Relaxed structures: PbHg3Te4

In PbHg3Te4, one Pb atom in 4 was replaced by In, Sb or Bi. All runs used one cell of 32 atoms, in which the atoms and the lattice relaxed.

PbHg3Te4 (P-43m), relaxed in SG4 (VASP):
{"group": "P-43m", "cell": {"a": 6.697}, "sites": [["Hg", "3c", 0, 0.5, 0.5], ["Pb", "1a", 0, 0, 0], ["Te", "4e", 0.2655, 0.2655, 0.7345]]}

PbHg3Te4 (P-43m), relaxed in LDA (CP2K):
{"group": "P-43m", "cell": {"a": 6.637}, "sites": [["Hg", "3c", 0, 0.5, 0.5], ["Pb", "1a", 0, 0, 0], ["Te", "4e", 0.2639, 0.2639, 0.7361]]}

In substituting for Pb in PbHg3Te4 (P-43m), 1 in 4, relaxed in r2SCAN (our DFT code):
{"group": "I-43m", "cell": {"a": 13.462}, "sites": [["Hg", "24g", 0.0038, 0.2472, 0.2472], ["In", "2a", 0, 0, 0], ["Pb", "6b", 0, 0, 0.5], ["Te", "8c", 0.1217, 0.1217, 0.8783], ["Te", "24g", 0.1299, 0.3648, 0.6352]]}

In substituting for Pb in PbHg3Te4 (P-43m), 1 in 4, relaxed in PBEsol (our DFT code):
{"group": "I-43m", "cell": {"a": 13.327}, "sites": [["Hg", "24g", 0.0032, 0.2473, 0.2473], ["In", "2a", 0, 0, 0], ["Pb", "6b", 0, 0, 0.5], ["Te", "8c", 0.1224, 0.1224, 0.8776], ["Te", "24g", 0.1303, 0.3649, 0.6351]]}

In substituting for Pb in PbHg3Te4 (P-43m), 1 in 4, relaxed in SG4 (VASP):
{"group": "I-43m", "cell": {"a": 13.332}, "sites": [["Hg", "24g", 0.0033, 0.2472, 0.2472], ["In", "2a", 0, 0, 0], ["Pb", "6b", 0, 0, 0.5], ["Te", "8c", 0.1224, 0.1224, 0.8776], ["Te", "24g", 0.1302, 0.3648, 0.6352]]}

In substituting for Pb in PbHg3Te4 (P-43m), 1 in 4, relaxed in LDA (CP2K):
{"group": "I-43m", "cell": {"a": 13.224}, "sites": [["Hg", "24g", 0.003, 0.2473, 0.2473], ["In", "2a", 0, 0, 0], ["Pb", "6b", 0, 0, 0.5], ["Te", "8c", 0.1225, 0.1225, 0.8775], ["Te", "24g", 0.1296, 0.3657, 0.6343]]}

Sb substituting for Pb in PbHg3Te4 (P-43m), 1 in 4, relaxed in r2SCAN (our DFT code):
{"group": "I-43m", "cell": {"a": 13.515}, "sites": [["Hg", "24g", 0.0023, 0.2499, 0.2499], ["Pb", "6b", 0, 0, 0.5], ["Sb", "2a", 0, 0, 0], ["Te", "8c", 0.1282, 0.1282, 0.8718], ["Te", "24g", 0.1312, 0.3664, 0.6336]]}

Sb substituting for Pb in PbHg3Te4 (P-43m), 1 in 4, relaxed in PBEsol (our DFT code):
{"group": "I-43m", "cell": {"a": 13.375}, "sites": [["Hg", "24g", 0.0022, 0.2496, 0.2496], ["Pb", "6b", 0, 0, 0.5], ["Sb", "2a", 0, 0, 0], ["Te", "8c", 0.1288, 0.1288, 0.8712], ["Te", "24g", 0.1313, 0.3662, 0.6338]]}

Sb substituting for Pb in PbHg3Te4 (P-43m), 1 in 4, relaxed in SG4 (VASP):
{"group": "I-43m", "cell": {"a": 13.382}, "sites": [["Hg", "24g", 0.0022, 0.2496, 0.2496], ["Pb", "6b", 0, 0, 0.5], ["Sb", "2a", 0, 0, 0], ["Te", "8c", 0.1286, 0.1286, 0.8714], ["Te", "24g", 0.1313, 0.3662, 0.6338]]}

Sb substituting for Pb in PbHg3Te4 (P-43m), 1 in 4, relaxed in LDA (CP2K):
{"group": "I-43m", "cell": {"a": 13.278}, "sites": [["Hg", "24g", 0.0021, 0.2499, 0.2499], ["Pb", "6b", 0, 0, 0.5], ["Sb", "2a", 0, 0, 0], ["Te", "8c", 0.1294, 0.1294, 0.8706], ["Te", "24g", 0.1306, 0.3672, 0.6328]]}

Bi substituting for Pb in PbHg3Te4 (P-43m), 1 in 4, relaxed in r2SCAN (our DFT code):
{"group": "I-43m", "cell": {"a": 13.531}, "sites": [["Bi", "2a", 0, 0, 0], ["Hg", "24g", 0.0024, 0.2506, 0.2506], ["Pb", "6b", 0, 0, 0.5], ["Te", "8c", 0.13, 0.13, 0.87], ["Te", "24g", 0.1314, 0.3667, 0.6333]]}

Bi substituting for Pb in PbHg3Te4 (P-43m), 1 in 4, relaxed in PBEsol (our DFT code):
{"group": "I-43m", "cell": {"a": 13.389}, "sites": [["Bi", "2a", 0, 0, 0], ["Hg", "24g", 0.0024, 0.2502, 0.2502], ["Pb", "6b", 0, 0, 0.5], ["Te", "8c", 0.1307, 0.1307, 0.8693], ["Te", "24g", 0.1314, 0.3665, 0.6335]]}

Bi substituting for Pb in PbHg3Te4 (P-43m), 1 in 4, relaxed in SG4 (VASP):
{"group": "I-43m", "cell": {"a": 13.396}, "sites": [["Bi", "2a", 0, 0, 0], ["Hg", "24g", 0.0024, 0.2502, 0.2502], ["Pb", "6b", 0, 0, 0.5], ["Te", "8c", 0.1306, 0.1306, 0.8694], ["Te", "24g", 0.1314, 0.3665, 0.6335]]}

Bi substituting for Pb in PbHg3Te4 (P-43m), 1 in 4, relaxed in LDA (CP2K):
{"group": "I-43m", "cell": {"a": 13.288}, "sites": [["Bi", "2a", 0, 0, 0], ["Hg", "24g", 0.0023, 0.2504, 0.2504], ["Pb", "6b", 0, 0, 0.5], ["Te", "8c", 0.1311, 0.1311, 0.8689], ["Te", "24g", 0.1307, 0.3674, 0.6326]]}
